Relaxed structures: HfZr

One point defect at a time was put into HfZr: Zr vacancy; Hf-on-Zr antisite; Hf vacancy. The perfect cell has 32 atoms. Its lattice was held, and the atoms relaxed.

A neutral Zr vacancy in HfZr (R-3m), 32-atom cell, relaxed in PBEsol (VASP):
{"group": "R-3m", "cell": {"a": 12.545, "c": 15.402}, "sites": [["Hf", "3b", 0, 0, 0.5], ["Hf", "9d", 0, 0.5, 0.5], ["Hf", "18g", 0, 0.2507, 0.5], ["Hf", "18h", 0.0837, 0.1674, 0.1673], ["Zr", "9e", 0, 0.5, 0], ["Zr", "18f", 0, 0.2468, 0], ["Zr", "18h", 0.0839, 0.1677, 0.6662]]}

A neutral Hf-on-Zr antisite in HfZr (R-3m), 32-atom cell, relaxed in PBEsol (VASP):
{"group": "R-3m", "cell": {"a": 12.545, "c": 15.402}, "sites": [["Hf", "3a", 0, 0, 0], ["Hf", "3b", 0, 0, 0.5], ["Hf", "9d", 0, 0.5, 0.5], ["Hf", "18g", 0, 0.2498, 0.5], ["Hf", "18h", 0.083, 0.1659, 0.1659], ["Zr", "9e", 0, 0.5, 0], ["Zr", "18f", 0, 0.249, 0], ["Zr", "18h", 0.0833, 0.1666, 0.6666]]}

A neutral Hf vacancy in HfZr (R-3m), 32-atom cell, relaxed in PBEsol (VASP):
{"group": "R-3m", "cell": {"a": 12.545, "c": 15.402}, "sites": [["Hf", "9e", 0, 0.5, 0], ["Hf", "18f", 0, 0.2526, 0], ["Hf", "18h", 0.0835, 0.167, 0.6676], ["Zr", "3b", 0, 0, 0.5], ["Zr", "9d", 0, 0.5, 0.5], ["Zr", "18g", 0, 0.2508, 0.5], ["Zr", "18h", 0.083, 0.166, 0.1666]]}
